Relaxed structures: Ge13SiC2

A uniaxial stress strained Ge13SiC2 along [001]. Positive strain is tensile. Indices refer to the conventional cell of the ordered crystal (Cm). The atoms and the rest of the lattice relaxed, so that the only stress is the imposed one.

Ge13SiC2 (Cm), relaxed in r2SCAN:
{"group": "Cm", "cell": {"a": 25.717, "b": 3.812, "c": 6.594, "beta": 104.5}, "sites": [["C", "2a", 0.0834, 0, 0.7389], ["C", "2a", 0.1959, 0.5, 0.7055], ["Ge", "2a", 0.0547, 0.5, 0.5818], ["Ge", "2a", 0.056, 0, 0.0059], ["Ge", "2a", 0.0809, 0.5, 0.2415], ["Ge", "2a", 0.1662, 0, 0.8118], ["Ge", "2a", 0.1768, 0.5, 0.3844], ["Ge", "2a", 0.2029, 0, 0.2046], ["Ge", "2a", 0.278, 0.5, 0.7886], ["Ge", "2a", 0.2981, 0, 0.2932], ["Ge", "2a", 0.3176, 0, 0.6633], ["Ge", "2a", 0.3313, 0.5, 0.1528], ["Ge", "2a", 0.4158, 0, 0.7592], ["Ge", "2a", 0.4557, 0, 0.4657], ["Ge", "2a", 0.4584, 0.5, 0.9478], ["Si", "2a", 0.4283, 0.5, 0.2551]]}

Ge13SiC2 (Cm), relaxed in PBEsol:
{"group": "Cm", "cell": {"a": 25.662, "b": 3.799, "c": 6.589, "beta": 104.5}, "sites": [["C", "2a", 0.0836, 0, 0.7359], ["C", "2a", 0.195, 0.5, 0.7069], ["Ge", "2a", 0.0553, 0.5, 0.5855], ["Ge", "2a", 0.0568, 0, 0.0022], ["Ge", "2a", 0.0806, 0.5, 0.2422], ["Ge", "2a", 0.166, 0, 0.8086], ["Ge", "2a", 0.1768, 0.5, 0.3871], ["Ge", "2a", 0.2025, 0, 0.2021], ["Ge", "2a", 0.2767, 0.5, 0.7897], ["Ge", "2a", 0.2981, 0, 0.2925], ["Ge", "2a", 0.3167, 0, 0.663], ["Ge", "2a", 0.3322, 0.5, 0.1513], ["Ge", "2a", 0.4149, 0, 0.7604], ["Ge", "2a", 0.456, 0, 0.4689], ["Ge", "2a", 0.4593, 0.5, 0.9479], ["Si", "2a", 0.4293, 0.5, 0.2558]]}

Ge13SiC2 (Cm), relaxed in r2SCAN+D3(BJ)-ATM:
{"group": "Cm", "cell": {"a": 25.633, "b": 3.802, "c": 6.568, "beta": 104.48}, "sites": [["C", "2a", 0.0835, 0, 0.7383], ["C", "2a", 0.1959, 0.5, 0.7058], ["Ge", "2a", 0.0547, 0.5, 0.5816], ["Ge", "2a", 0.056, 0, 0.0057], ["Ge", "2a", 0.0808, 0.5, 0.2411], ["Ge", "2a", 0.1662, 0, 0.8117], ["Ge", "2a", 0.1768, 0.5, 0.3841], ["Ge", "2a", 0.2029, 0, 0.2042], ["Ge", "2a", 0.2779, 0.5, 0.7888], ["Ge", "2a", 0.2981, 0, 0.2928], ["Ge", "2a", 0.3176, 0, 0.6634], ["Ge", "2a", 0.3315, 0.5, 0.1529], ["Ge", "2a", 0.4156, 0, 0.7597], ["Ge", "2a", 0.4557, 0, 0.4663], ["Ge", "2a", 0.4584, 0.5, 0.9478], ["Si", "2a", 0.4285, 0.5, 0.2557]]}

Ge13SiC2 (Cm), relaxed in HSE06:
{"group": "Cm", "cell": {"a": 25.721, "b": 3.8, "c": 6.612, "beta": 104.52}, "sites": [["C", "2a", 0.0835, 0, 0.7384], ["C", "2a", 0.1956, 0.5, 0.7068], ["Ge", "2a", 0.0546, 0.5, 0.5818], ["Ge", "2a", 0.0563, 0, 0.0045], ["Ge", "2a", 0.0811, 0.5, 0.2419], ["Ge", "2a", 0.166, 0, 0.8126], ["Ge", "2a", 0.177, 0.5, 0.3874], ["Ge", "2a", 0.2031, 0, 0.2053], ["Ge", "2a", 0.2775, 0.5, 0.7889], ["Ge", "2a", 0.2984, 0, 0.2928], ["Ge", "2a", 0.3171, 0, 0.6612], ["Ge", "2a", 0.3316, 0.5, 0.1505], ["Ge", "2a", 0.4153, 0, 0.7593], ["Ge", "2a", 0.4554, 0, 0.4666], ["Ge", "2a", 0.4587, 0.5, 0.9477], ["Si", "2a", 0.4287, 0.5, 0.2543]]}

Ge13SiC2 (Cm), relaxed in HISS:
{"group": "Cm", "cell": {"a": 25.542, "b": 3.771, "c": 6.565, "beta": 104.52}, "sites": [["C", "2a", 0.0835, 0, 0.7392], ["C", "2a", 0.1959, 0.5, 0.7064], ["Ge", "2a", 0.0544, 0.5, 0.5808], ["Ge", "2a", 0.0559, 0, 0.0053], ["Ge", "2a", 0.0813, 0.5, 0.2418], ["Ge", "2a", 0.1661, 0, 0.8132], ["Ge", "2a", 0.177, 0.5, 0.3864], ["Ge", "2a", 0.2032, 0, 0.2055], ["Ge", "2a", 0.278, 0.5, 0.789], ["Ge", "2a", 0.2985, 0, 0.2935], ["Ge", "2a", 0.3173, 0, 0.6613], ["Ge", "2a", 0.3311, 0.5, 0.1509], ["Ge", "2a", 0.4155, 0, 0.7586], ["Ge", "2a", 0.4555, 0, 0.4661], ["Ge", "2a", 0.4584, 0.5, 0.9478], ["Si", "2a", 0.4283, 0.5, 0.2541]]}

Ge13SiC2 (Cm), -1% uniaxial strain along [001], relaxed in r2SCAN:
{"group": "Cm", "cell": {"a": 25.725, "b": 3.823, "c": 6.528, "beta": 104.33}, "sites": [["C", "2a", 0.0835, 0, 0.7373], ["C", "2a", 0.1958, 0.5, 0.7055], ["Ge", "2a", 0.0548, 0.5, 0.5811], ["Ge", "2a", 0.0559, 0, 0.0054], ["Ge", "2a", 0.081, 0.5, 0.2399], ["Ge", "2a", 0.1661, 0, 0.8109], ["Ge", "2a", 0.1768, 0.5, 0.3828], ["Ge", "2a", 0.2031, 0, 0.2042], ["Ge", "2a", 0.2777, 0.5, 0.7889], ["Ge", "2a", 0.2981, 0, 0.2929], ["Ge", "2a", 0.3176, 0, 0.6651], ["Ge", "2a", 0.3315, 0.5, 0.1542], ["Ge", "2a", 0.4155, 0, 0.7611], ["Ge", "2a", 0.4558, 0, 0.4664], ["Ge", "2a", 0.4584, 0.5, 0.9476], ["Si", "2a", 0.4284, 0.5, 0.2568]]}

Ge13SiC2 (Cm), -1% uniaxial strain along [001], relaxed in PBEsol:
{"group": "Cm", "cell": {"a": 25.67, "b": 3.81, "c": 6.523, "beta": 104.33}, "sites": [["C", "2a", 0.0837, 0, 0.7341], ["C", "2a", 0.1949, 0.5, 0.7068], ["Ge", "2a", 0.0554, 0.5, 0.5849], ["Ge", "2a", 0.0567, 0, 0.0016], ["Ge", "2a", 0.0807, 0.5, 0.2404], ["Ge", "2a", 0.1659, 0, 0.8075], ["Ge", "2a", 0.1768, 0.5, 0.3851], ["Ge", "2a", 0.2028, 0, 0.2016], ["Ge", "2a", 0.2765, 0.5, 0.7901], ["Ge", "2a", 0.2982, 0, 0.2922], ["Ge", "2a", 0.3166, 0, 0.6649], ["Ge", "2a", 0.3325, 0.5, 0.1527], ["Ge", "2a", 0.4146, 0, 0.7625], ["Ge", "2a", 0.4562, 0, 0.4701], ["Ge", "2a", 0.4593, 0.5, 0.9477], ["Si", "2a", 0.4294, 0.5, 0.2576]]}

Ge13SiC2 (Cm), -1% uniaxial strain along [001], relaxed in HSE06:
{"group": "Cm", "cell": {"a": 25.736, "b": 3.809, "c": 6.548, "beta": 104.38}, "sites": [["C", "2a", 0.0836, 0, 0.7368], ["C", "2a", 0.1955, 0.5, 0.7072], ["Ge", "2a", 0.0546, 0.5, 0.581], ["Ge", "2a", 0.0562, 0, 0.0036], ["Ge", "2a", 0.0812, 0.5, 0.2404], ["Ge", "2a", 0.1659, 0, 0.812], ["Ge", "2a", 0.177, 0.5, 0.3861], ["Ge", "2a", 0.2033, 0, 0.2049], ["Ge", "2a", 0.2773, 0.5, 0.7898], ["Ge", "2a", 0.2985, 0, 0.2928], ["Ge", "2a", 0.3169, 0, 0.6631], ["Ge", "2a", 0.332, 0.5, 0.152], ["Ge", "2a", 0.415, 0, 0.7606], ["Ge", "2a", 0.4555, 0, 0.4673], ["Ge", "2a", 0.4588, 0.5, 0.947], ["Si", "2a", 0.4288, 0.5, 0.2553]]}

Ge13SiC2 (Cm), -1% uniaxial strain along [001], relaxed in HISS:
{"group": "Cm", "cell": {"a": 25.555, "b": 3.785, "c": 6.499, "beta": 104.38}, "sites": [["C", "2a", 0.0837, 0, 0.7379], ["C", "2a", 0.1959, 0.5, 0.7076], ["Ge", "2a", 0.0544, 0.5, 0.5796], ["Ge", "2a", 0.0559, 0, 0.0051], ["Ge", "2a", 0.0813, 0.5, 0.2399], ["Ge", "2a", 0.1661, 0, 0.8131], ["Ge", "2a", 0.177, 0.5, 0.3855], ["Ge", "2a", 0.2033, 0, 0.2065], ["Ge", "2a", 0.2778, 0.5, 0.788], ["Ge", "2a", 0.2984, 0, 0.2915], ["Ge", "2a", 0.3172, 0, 0.6629], ["Ge", "2a", 0.3315, 0.5, 0.1527], ["Ge", "2a", 0.4153, 0, 0.7606], ["Ge", "2a", 0.4556, 0, 0.4665], ["Ge", "2a", 0.4583, 0.5, 0.9468], ["Si", "2a", 0.4284, 0.5, 0.2558]]}

Ge13SiC2 (Cm), -2% uniaxial strain along [001], relaxed in r2SCAN:
{"group": "Cm", "cell": {"a": 25.736, "b": 3.833, "c": 6.462, "beta": 104.17}, "sites": [["C", "2a", 0.0835, 0, 0.7356], ["C", "2a", 0.1957, 0.5, 0.7056], ["Ge", "2a", 0.0548, 0.5, 0.5805], ["Ge", "2a", 0.0558, 0, 0.0047], ["Ge", "2a", 0.0811, 0.5, 0.2384], ["Ge", "2a", 0.1659, 0, 0.8099], ["Ge", "2a", 0.1768, 0.5, 0.3813], ["Ge", "2a", 0.2033, 0, 0.2037], ["Ge", "2a", 0.2775, 0.5, 0.7894], ["Ge", "2a", 0.2982, 0, 0.2927], ["Ge", "2a", 0.3174, 0, 0.667], ["Ge", "2a", 0.3318, 0.5, 0.1556], ["Ge", "2a", 0.4153, 0, 0.7629], ["Ge", "2a", 0.456, 0, 0.4672], ["Ge", "2a", 0.4585, 0.5, 0.9473], ["Si", "2a", 0.4284, 0.5, 0.2583]]}

Ge13SiC2 (Cm), -2% uniaxial strain along [001], relaxed in PBEsol:
{"group": "Cm", "cell": {"a": 25.683, "b": 3.822, "c": 6.457, "beta": 104.17}, "sites": [["C", "2a", 0.0837, 0, 0.7323], ["C", "2a", 0.1947, 0.5, 0.7069], ["Ge", "2a", 0.0554, 0.5, 0.584], ["Ge", "2a", 0.0566, 0, 0.001], ["Ge", "2a", 0.0808, 0.5, 0.2386], ["Ge", "2a", 0.1657, 0, 0.8065], ["Ge", "2a", 0.1768, 0.5, 0.3833], ["Ge", "2a", 0.203, 0, 0.2012], ["Ge", "2a", 0.2762, 0.5, 0.7907], ["Ge", "2a", 0.2983, 0, 0.292], ["Ge", "2a", 0.3164, 0, 0.6668], ["Ge", "2a", 0.3328, 0.5, 0.154], ["Ge", "2a", 0.4143, 0, 0.7648], ["Ge", "2a", 0.4563, 0, 0.4712], ["Ge", "2a", 0.4594, 0.5, 0.9474], ["Si", "2a", 0.4295, 0.5, 0.2593]]}

Ge13SiC2 (Cm), -2% uniaxial strain along [001], relaxed in HSE06:
{"group": "Cm", "cell": {"a": 25.741, "b": 3.825, "c": 6.481, "beta": 104.24}, "sites": [["C", "2a", 0.0836, 0, 0.7351], ["C", "2a", 0.1955, 0.5, 0.708], ["Ge", "2a", 0.0546, 0.5, 0.5795], ["Ge", "2a", 0.056, 0, 0.0032], ["Ge", "2a", 0.0813, 0.5, 0.238], ["Ge", "2a", 0.1658, 0, 0.8119], ["Ge", "2a", 0.1771, 0.5, 0.3844], ["Ge", "2a", 0.2034, 0, 0.2058], ["Ge", "2a", 0.2772, 0.5, 0.7891], ["Ge", "2a", 0.2986, 0, 0.2913], ["Ge", "2a", 0.3167, 0, 0.6654], ["Ge", "2a", 0.3323, 0.5, 0.1545], ["Ge", "2a", 0.4147, 0, 0.7627], ["Ge", "2a", 0.4557, 0, 0.4678], ["Ge", "2a", 0.4586, 0.5, 0.9459], ["Si", "2a", 0.429, 0.5, 0.2574]]}

Ge13SiC2 (Cm), -2% uniaxial strain along [001], relaxed in HISS:
{"group": "Cm", "cell": {"a": 25.564, "b": 3.795, "c": 6.434, "beta": 104.24}, "sites": [["C", "2a", 0.0837, 0, 0.7362], ["C", "2a", 0.1957, 0.5, 0.7075], ["Ge", "2a", 0.0545, 0.5, 0.5789], ["Ge", "2a", 0.0557, 0, 0.0043], ["Ge", "2a", 0.0814, 0.5, 0.2381], ["Ge", "2a", 0.1659, 0, 0.8122], ["Ge", "2a", 0.177, 0.5, 0.3836], ["Ge", "2a", 0.2035, 0, 0.2059], ["Ge", "2a", 0.2775, 0.5, 0.7888], ["Ge", "2a", 0.2985, 0, 0.2916], ["Ge", "2a", 0.317, 0, 0.6652], ["Ge", "2a", 0.3319, 0.5, 0.1547], ["Ge", "2a", 0.415, 0, 0.7622], ["Ge", "2a", 0.4558, 0, 0.4673], ["Ge", "2a", 0.4583, 0.5, 0.9462], ["Si", "2a", 0.4286, 0.5, 0.2573]]}

Ge13SiC2 (Cm), -3% uniaxial strain along [001], relaxed in r2SCAN:
{"group": "Cm", "cell": {"a": 25.747, "b": 3.844, "c": 6.396, "beta": 104.01}, "sites": [["C", "2a", 0.0836, 0, 0.7339], ["C", "2a", 0.1955, 0.5, 0.7058], ["Ge", "2a", 0.0548, 0.5, 0.5798], ["Ge", "2a", 0.0557, 0, 0.004], ["Ge", "2a", 0.0812, 0.5, 0.2367], ["Ge", "2a", 0.1658, 0, 0.8088], ["Ge", "2a", 0.1768, 0.5, 0.3797], ["Ge", "2a", 0.2035, 0, 0.2032], ["Ge", "2a", 0.2772, 0.5, 0.7898], ["Ge", "2a", 0.2983, 0, 0.2925], ["Ge", "2a", 0.3173, 0, 0.669], ["Ge", "2a", 0.3321, 0.5, 0.157], ["Ge", "2a", 0.415, 0, 0.7648], ["Ge", "2a", 0.4561, 0, 0.468], ["Ge", "2a", 0.4585, 0.5, 0.947], ["Si", "2a", 0.4285, 0.5, 0.2598]]}

Ge13SiC2 (Cm), -3% uniaxial strain along [001], relaxed in PBEsol:
{"group": "Cm", "cell": {"a": 25.699, "b": 3.835, "c": 6.392, "beta": 104.04}, "sites": [["C", "2a", 0.0838, 0, 0.7304], ["C", "2a", 0.1945, 0.5, 0.7071], ["Ge", "2a", 0.0555, 0.5, 0.5834], ["Ge", "2a", 0.0565, 0, 0.0004], ["Ge", "2a", 0.0809, 0.5, 0.2365], ["Ge", "2a", 0.1655, 0, 0.8055], ["Ge", "2a", 0.1768, 0.5, 0.3815], ["Ge", "2a", 0.2032, 0, 0.201], ["Ge", "2a", 0.2758, 0.5, 0.791], ["Ge", "2a", 0.2984, 0, 0.2914], ["Ge", "2a", 0.3162, 0, 0.669], ["Ge", "2a", 0.3332, 0.5, 0.1558], ["Ge", "2a", 0.414, 0, 0.767], ["Ge", "2a", 0.4565, 0, 0.4723], ["Ge", "2a", 0.4594, 0.5, 0.9467], ["Si", "2a", 0.4297, 0.5, 0.2611]]}

Ge13SiC2 (Cm), -3% uniaxial strain along [001], relaxed in r2SCAN+D3(BJ)-ATM:
{"group": "Cm", "cell": {"a": 25.665, "b": 3.832, "c": 6.371, "beta": 104.01}, "sites": [["C", "2a", 0.0836, 0, 0.7332], ["C", "2a", 0.1955, 0.5, 0.7061], ["Ge", "2a", 0.0548, 0.5, 0.5795], ["Ge", "2a", 0.0557, 0, 0.0037], ["Ge", "2a", 0.0812, 0.5, 0.2363], ["Ge", "2a", 0.1657, 0, 0.8088], ["Ge", "2a", 0.1768, 0.5, 0.3796], ["Ge", "2a", 0.2035, 0, 0.203], ["Ge", "2a", 0.2772, 0.5, 0.7902], ["Ge", "2a", 0.2983, 0, 0.2923], ["Ge", "2a", 0.3172, 0, 0.6691], ["Ge", "2a", 0.3323, 0.5, 0.1572], ["Ge", "2a", 0.4148, 0, 0.7653], ["Ge", "2a", 0.4561, 0, 0.4687], ["Ge", "2a", 0.4586, 0.5, 0.9469], ["Si", "2a", 0.4287, 0.5, 0.2602]]}

Ge13SiC2 (Cm), -3% uniaxial strain along [001], relaxed in HSE06:
{"group": "Cm", "cell": {"a": 25.757, "b": 3.836, "c": 6.415, "beta": 104.08}, "sites": [["C", "2a", 0.0836, 0, 0.7334], ["C", "2a", 0.1953, 0.5, 0.7079], ["Ge", "2a", 0.0546, 0.5, 0.5792], ["Ge", "2a", 0.0559, 0, 0.0027], ["Ge", "2a", 0.0814, 0.5, 0.2365], ["Ge", "2a", 0.1656, 0, 0.8107], ["Ge", "2a", 0.177, 0.5, 0.3827], ["Ge", "2a", 0.2037, 0, 0.2054], ["Ge", "2a", 0.2768, 0.5, 0.7889], ["Ge", "2a", 0.2987, 0, 0.2906], ["Ge", "2a", 0.3166, 0, 0.6673], ["Ge", "2a", 0.3327, 0.5, 0.1557], ["Ge", "2a", 0.4145, 0, 0.765], ["Ge", "2a", 0.4559, 0, 0.4689], ["Ge", "2a", 0.4587, 0.5, 0.9458], ["Si", "2a", 0.4291, 0.5, 0.2592]]}

Ge13SiC2 (Cm), -3% uniaxial strain along [001], relaxed in HISS:
{"group": "Cm", "cell": {"a": 25.58, "b": 3.806, "c": 6.368, "beta": 104.08}, "sites": [["C", "2a", 0.0837, 0, 0.7347], ["C", "2a", 0.1955, 0.5, 0.7072], ["Ge", "2a", 0.0546, 0.5, 0.5785], ["Ge", "2a", 0.0556, 0, 0.0039], ["Ge", "2a", 0.0815, 0.5, 0.2365], ["Ge", "2a", 0.1657, 0, 0.8112], ["Ge", "2a", 0.177, 0.5, 0.3816], ["Ge", "2a", 0.2037, 0, 0.2054], ["Ge", "2a", 0.2771, 0.5, 0.7885], ["Ge", "2a", 0.2986, 0, 0.291], ["Ge", "2a", 0.3169, 0, 0.6674], ["Ge", "2a", 0.3322, 0.5, 0.156], ["Ge", "2a", 0.4148, 0, 0.7645], ["Ge", "2a", 0.456, 0, 0.4683], ["Ge", "2a", 0.4584, 0.5, 0.9461], ["Si", "2a", 0.4287, 0.5, 0.2593]]}

Ge13SiC2 (Cm), -3% uniaxial strain along [001], other dimensions held, relaxed in r2SCAN:
{"group": "Cm", "cell": {"a": 25.67, "b": 3.812, "c": 6.396, "beta": 104.08}, "sites": [["C", "2a", 0.0836, 0, 0.7339], ["C", "2a", 0.1954, 0.5, 0.7064], ["Ge", "2a", 0.0548, 0.5, 0.5802], ["Ge", "2a", 0.0558, 0, 0.0039], ["Ge", "2a", 0.0811, 0.5, 0.2376], ["Ge", "2a", 0.1658, 0, 0.8092], ["Ge", "2a", 0.1768, 0.5, 0.3805], ["Ge", "2a", 0.2034, 0, 0.203], ["Ge", "2a", 0.2771, 0.5, 0.79], ["Ge", "2a", 0.2982, 0, 0.2923], ["Ge", "2a", 0.3173, 0, 0.668], ["Ge", "2a", 0.3323, 0.5, 0.1561], ["Ge", "2a", 0.4149, 0, 0.7641], ["Ge", "2a", 0.4562, 0, 0.4686], ["Ge", "2a", 0.4587, 0.5, 0.9471], ["Si", "2a", 0.4286, 0.5, 0.2592]]}

Ge13SiC2 (Cm), -3% uniaxial strain along [001], other dimensions held, relaxed in PBEsol:
{"group": "Cm", "cell": {"a": 25.615, "b": 3.799, "c": 6.392, "beta": 104.08}, "sites": [["C", "2a", 0.0838, 0, 0.7305], ["C", "2a", 0.1944, 0.5, 0.7075], ["Ge", "2a", 0.0554, 0.5, 0.5838], ["Ge", "2a", 0.0566, 0, 0.0001], ["Ge", "2a", 0.0808, 0.5, 0.2378], ["Ge", "2a", 0.1656, 0, 0.8057], ["Ge", "2a", 0.1768, 0.5, 0.3825], ["Ge", "2a", 0.2032, 0, 0.2003], ["Ge", "2a", 0.2758, 0.5, 0.7914], ["Ge", "2a", 0.2984, 0, 0.2911], ["Ge", "2a", 0.3161, 0, 0.6673], ["Ge", "2a", 0.3335, 0.5, 0.1542], ["Ge", "2a", 0.4138, 0, 0.7665], ["Ge", "2a", 0.4565, 0, 0.4734], ["Ge", "2a", 0.4596, 0.5, 0.9472], ["Si", "2a", 0.4299, 0.5, 0.2605]]}

Ge13SiC2 (Cm), -3% uniaxial strain along [001], other dimensions held, relaxed in HSE06:
{"group": "Cm", "cell": {"a": 25.671, "b": 3.799, "c": 6.415, "beta": 104.1}, "sites": [["C", "2a", 0.0836, 0, 0.7336], ["C", "2a", 0.1952, 0.5, 0.7087], ["Ge", "2a", 0.0545, 0.5, 0.5795], ["Ge", "2a", 0.056, 0, 0.0026], ["Ge", "2a", 0.0813, 0.5, 0.2375], ["Ge", "2a", 0.1657, 0, 0.8114], ["Ge", "2a", 0.177, 0.5, 0.3839], ["Ge", "2a", 0.2036, 0, 0.2051], ["Ge", "2a", 0.2768, 0.5, 0.7894], ["Ge", "2a", 0.2987, 0, 0.2904], ["Ge", "2a", 0.3165, 0, 0.6657], ["Ge", "2a", 0.3329, 0.5, 0.1543], ["Ge", "2a", 0.4142, 0, 0.7641], ["Ge", "2a", 0.4559, 0, 0.4696], ["Ge", "2a", 0.4588, 0.5, 0.9458], ["Si", "2a", 0.4293, 0.5, 0.2584]]}

Ge13SiC2 (Cm), -3% uniaxial strain along [001], other dimensions held, relaxed in HISS:
{"group": "Cm", "cell": {"a": 25.495, "b": 3.772, "c": 6.368, "beta": 104.1}, "sites": [["C", "2a", 0.0837, 0, 0.7347], ["C", "2a", 0.1954, 0.5, 0.7081], ["Ge", "2a", 0.0545, 0.5, 0.5786], ["Ge", "2a", 0.0556, 0, 0.0036], ["Ge", "2a", 0.0815, 0.5, 0.2375], ["Ge", "2a", 0.1658, 0, 0.8118], ["Ge", "2a", 0.177, 0.5, 0.383], ["Ge", "2a", 0.2037, 0, 0.2052], ["Ge", "2a", 0.2772, 0.5, 0.7891], ["Ge", "2a", 0.2986, 0, 0.2909], ["Ge", "2a", 0.3168, 0, 0.6659], ["Ge", "2a", 0.3324, 0.5, 0.1547], ["Ge", "2a", 0.4145, 0, 0.7636], ["Ge", "2a", 0.456, 0, 0.4689], ["Ge", "2a", 0.4586, 0.5, 0.9462], ["Si", "2a", 0.4288, 0.5, 0.2584]]}
